Relaxed structures: Ag3SnSe3

In Ag3SnSe3, one Sn atom in 4 was replaced by Ga or Ge. All runs used one cell of 28 atoms, in which the atoms and the lattice relaxed.

Ag3SnSe3 (R-3), relaxed in HSE06:
{"group": "R-3", "cell": {"a": 7.378, "c": 21.455}, "sites": [["Ag", "18f", 0.0011, 0.6634, 0.3697], ["Se", "18f", 0.0032, 0.3438, 0.4259], ["Sn", "6c", 0, 0, 0.1674]]}

Ag3SnSe3 (R-3), relaxed in HISS:
{"group": "R-3", "cell": {"a": 7.381, "c": 21.449}, "sites": [["Ag", "18f", 0.0036, 0.3254, 0.6298], ["Se", "18f", 0.0047, 0.355, 0.4253], ["Sn", "6c", 0, 0, 0.1675]]}

Ga substituting for Sn in Ag3SnSe3 (R-3), 1 in 4, relaxed in r2SCAN:
{"group": "R3", "cell": {"a": 7.281, "c": 43.068}, "sites": [["Ag", "9b", 0.0009, 0.3251, 0.8156], ["Ag", "9b", 0.0018, 0.662, 0.1839], ["Ag", "9b", 0.0051, 0.3134, 0.9825], ["Ag", "9b", 0.0473, 0.6793, 0.3519], ["Ga", "3a", 0, 0, 0.0836], ["Se", "9b", 0.0023, 0.3334, 0.5455], ["Se", "9b", 0.0108, 0.3842, 0.7142], ["Se", "9b", 0.0163, 0.6472, 0.7846], ["Se", "9b", 0.0174, 0.6771, 0.2881], ["Sn", "3a", 0, 0, 0.4169], ["Sn", "3a", 0, 0, 0.584], ["Sn", "3a", 0, 0, 0.9165]]}

Ga substituting for Sn in Ag3SnSe3 (R-3), 1 in 4, relaxed in PBEsol:
{"group": "R3", "cell": {"a": 7.186, "c": 42.233}, "sites": [["Ag", "9b", 0.0055, 0.3365, 0.1484], ["Ag", "9b", 0.0076, 0.6525, 0.0183], ["Ag", "9b", 0.0117, 0.6735, 0.5171], ["Ag", "9b", 0.0274, 0.3443, 0.6494], ["Ga", "3a", 0, 0, 0.0839], ["Se", "9b", 0.001, 0.3355, 0.8792], ["Se", "9b", 0.0027, 0.6888, 0.1184], ["Se", "9b", 0.0082, 0.6559, 0.954], ["Se", "9b", 0.0098, 0.3159, 0.0479], ["Sn", "3a", 0, 0, 0.4167], ["Sn", "3a", 0, 0, 0.5841], ["Sn", "3a", 0, 0, 0.917]]}

Ga substituting for Sn in Ag3SnSe3 (R-3), 1 in 4, relaxed in HSE06:
{"group": "R3", "cell": {"a": 7.333, "c": 42.82}, "sites": [["Ag", "9b", 0.0018, 0.6637, 0.148], ["Ag", "9b", 0.0021, 0.3145, 0.185], ["Ag", "9b", 0.0075, 0.7494, 0.3127], ["Ag", "9b", 0.03, 0.3489, 0.6856], ["Ga", "3a", 0, 0, 0.9169], ["Se", "9b", 0.001, 0.3401, 0.7884], ["Se", "9b", 0.0064, 0.6887, 0.3776], ["Se", "9b", 0.0457, 0.6991, 0.5492], ["Se", "9b", 0.0689, 0.3415, 0.6202], ["Sn", "3a", 0, 0, 0.0833], ["Sn", "3a", 0, 0, 0.4159], ["Sn", "3a", 0, 0, 0.5835]]}

Ga substituting for Sn in Ag3SnSe3 (R-3), 1 in 4, relaxed in HISS:
{"group": "R3", "cell": {"a": 7.324, "c": 42.614}, "sites": [["Ag", "9b", 0.0063, 0.7478, 0.3127], ["Ag", "9b", 0.0107, 0.3056, 0.1858], ["Ag", "9b", 0.0188, 0.6721, 0.4816], ["Ag", "9b", 0.0322, 0.3449, 0.6855], ["Ga", "3a", 0, 0, 0.9169], ["Se", "9b", 0.0059, 0.6946, 0.3775], ["Se", "9b", 0.0205, 0.3363, 0.1218], ["Se", "9b", 0.0511, 0.7036, 0.5489], ["Se", "9b", 0.069, 0.3422, 0.6197], ["Sn", "3a", 0, 0, 0.0834], ["Sn", "3a", 0, 0, 0.4155], ["Sn", "3a", 0, 0, 0.5836]]}

Ge substituting for Sn in Ag3SnSe3 (R-3), 1 in 4, relaxed in r2SCAN:
{"group": "R3", "cell": {"a": 7.321, "c": 42.735}, "sites": [["Ag", "9b", 0.0044, 0.326, 0.3499], ["Ag", "9b", 0.0158, 0.6744, 0.6483], ["Ag", "9b", 0.0189, 0.6683, 0.1496], ["Ag", "9b", 0.0196, 0.344, 0.8516], ["Ge", "3a", 0, 0, 0.9162], ["Se", "9b", 0.0023, 0.6387, 0.2143], ["Se", "9b", 0.0075, 0.6849, 0.0463], ["Se", "9b", 0.0167, 0.3423, 0.2856], ["Se", "9b", 0.0219, 0.3428, 0.7873], ["Sn", "3a", 0, 0, 0.084], ["Sn", "3a", 0, 0, 0.4169], ["Sn", "3a", 0, 0, 0.5846]]}

Ge substituting for Sn in Ag3SnSe3 (R-3), 1 in 4, relaxed in PBEsol:
{"group": "R3", "cell": {"a": 7.168, "c": 42.154}, "sites": [["Ag", "9b", 0.0081, 0.6864, 0.6479], ["Ag", "9b", 0.0115, 0.647, 0.8168], ["Ag", "9b", 0.0203, 0.3379, 0.0167], ["Ag", "9b", 0.0287, 0.3455, 0.5187], ["Ge", "3a", 0, 0, 0.9155], ["Se", "9b", 0.0043, 0.3334, 0.952], ["Se", "9b", 0.0073, 0.6687, 0.3797], ["Se", "9b", 0.0089, 0.6681, 0.8815], ["Se", "9b", 0.0127, 0.3451, 0.4534], ["Sn", "3a", 0, 0, 0.084], ["Sn", "3a", 0, 0, 0.4167], ["Sn", "3a", 0, 0, 0.5837]]}

Ge substituting for Sn in Ag3SnSe3 (R-3), 1 in 4, relaxed in HSE06:
{"group": "R3", "cell": {"a": 7.43, "c": 42.125}, "sites": [["Ag", "9b", 0.0055, 0.2918, 0.8137], ["Ag", "9b", 0.0093, 0.3235, 0.316], ["Ag", "9b", 0.0167, 0.6689, 0.6861], ["Ag", "9b", 0.0288, 0.681, 0.1848], ["Ge", "3a", 0, 0, 0.0842], ["Se", "9b", 0.0084, 0.3156, 0.381], ["Se", "9b", 0.0091, 0.3086, 0.8788], ["Se", "9b", 0.0378, 0.6877, 0.6206], ["Se", "9b", 0.053, 0.7159, 0.1196], ["Sn", "3a", 0, 0, 0.415], ["Sn", "3a", 0, 0, 0.5827], ["Sn", "3a", 0, 0, 0.916]]}

Ge substituting for Sn in Ag3SnSe3 (R-3), 1 in 4, relaxed in HISS:
{"group": "R3", "cell": {"a": 7.421, "c": 41.843}, "sites": [["Ag", "9b", 0.0017, 0.249, 0.8113], ["Ag", "9b", 0.0112, 0.3127, 0.3157], ["Ag", "9b", 0.0256, 0.6729, 0.6866], ["Ag", "9b", 0.0318, 0.694, 0.1856], ["Ge", "3a", 0, 0, 0.0856], ["Se", "9b", 0.0015, 0.2988, 0.8783], ["Se", "9b", 0.0153, 0.3154, 0.3812], ["Se", "9b", 0.0451, 0.6928, 0.6209], ["Se", "9b", 0.0694, 0.7331, 0.1207], ["Sn", "3a", 0, 0, 0.4146], ["Sn", "3a", 0, 0, 0.5829], ["Sn", "3a", 0, 0, 0.9161]]}
